Crystal record: HfVTe4 (P2/m)

The starting structure is that of HfSe2 (P-3m1), with half of the Hf replaced by V and Se replaced by Te in one ordered arrangement.

How was it computed?
Structure relaxed by PBE+D3(BJ) in the program VASP. Also run on that structure: LDA (GPAW) and all-electron LDA (VWN) (FLEUR).

Computing times, on virtual CPUs of a shared server
Method | k-points | One run
PBE+D3(BJ) (VASP) | 5×9×5 | not given
LDA (GPAW) | 5×9×5 | 6.3 min on 2 CPUs
LDA (VWN) (FLEUR) | 5×9×5 | not given
HSEsol (VASP) | 3×5×3 | not given
One run is the wall time to compute the 6-atom cell from scratch, at fixed geometry with those k-points, plus any analysis of its bands, orbitals and charges, which differs between methods.

The density of states is a broadened average over interpolated bands, and can be 20% or more from the value at the Fermi level itself. Bulk HfVTe4 was computed with parallel spins. At its relaxed geometry under PBE+D3(BJ), one antiparallel start ends about 15 meV per magnetic atom higher, and no other order was tried.

Where are the atoms?
The crystal is monoclinic (P2/m). Its primitive cell in JSON:
{"lattice_angstrom": [[6.4239, 0.0, 0.0092], [0.0, 3.7402, 0.0], [0.0093, 0.0, 6.5319]], "species": ["V", "Te", "Te", "Te", "Te", "Hf"], "fractional": [[0.0, 0.5, 0.5], [0.279, 0.5, 0.822], [0.7346, 0.0, 0.6546], [0.2654, 0.0, 0.3454], [0.721, 0.5, 0.178], [0.0, 0.0, 0.0]]}

What does the calculation predict?
Formation energy (eV/atom): PBE+D3(BJ) gives −0.531
Spin moment per atom (μB): PBE+D3(BJ) gives 0.23, LDA gives 0.20, LDA (VWN) gives 0.20
Volume per atom (Å³): PBE+D3(BJ) gives 26.16
Density of states at E_F (states/eV per atom): PBE+D3(BJ) gives 0.49, LDA gives 0.58, LDA (VWN) gives 0.58

It has no band gap in PBE+D3(BJ), and the states at the Fermi level are mainly V d and Te p.